Relaxed structures: SnSb2Te4

Biaxial strain was applied to a sheet of SnSb2Te4 in its plane. Positive strain is tensile. Only the atoms relaxed in the strained cells.

A sheet of SnSb2Te4, -1.5% biaxial strain in its plane, relaxed in PBEsol (VASP):
7
Lattice="4.2255 0 0 -2.1128 3.6594 0 0 0 24.2228" pbc="T T F"
Te 0 0 6.525
Sb 2.113 1.22 8.21
Te 0 2.44 10.203
Sn 0 0 12.111
Te 2.113 1.22 14.02
Sb 0 2.44 16.013
Te 0 0 17.698

A sheet of SnSb2Te4, +1.5% biaxial strain in its plane, relaxed in PBEsol (VASP):
7
Lattice="4.3542 0 0 -2.1771 3.7709 0 0 0 24.2228" pbc="T T F"
Te 0 0 6.691
Sb 2.177 1.257 8.319
Te 0 2.514 10.255
Sn 0 0 12.111
Te 2.177 1.257 13.968
Sb 0 2.514 15.904
Te 0 0 17.532

A sheet of SnSb2Te4, +3% biaxial strain in its plane, relaxed in PBEsol (VASP):
7
Lattice="4.4186 0 0 -2.2093 3.8266 0 0 0 24.2228" pbc="T T F"
Te 0 0 6.772
Sb 2.209 1.276 8.372
Te 0 2.551 10.28
Sn 0 0 12.111
Te 2.209 1.276 13.943
Sb 0 2.551 15.851
Te 0 0 17.451
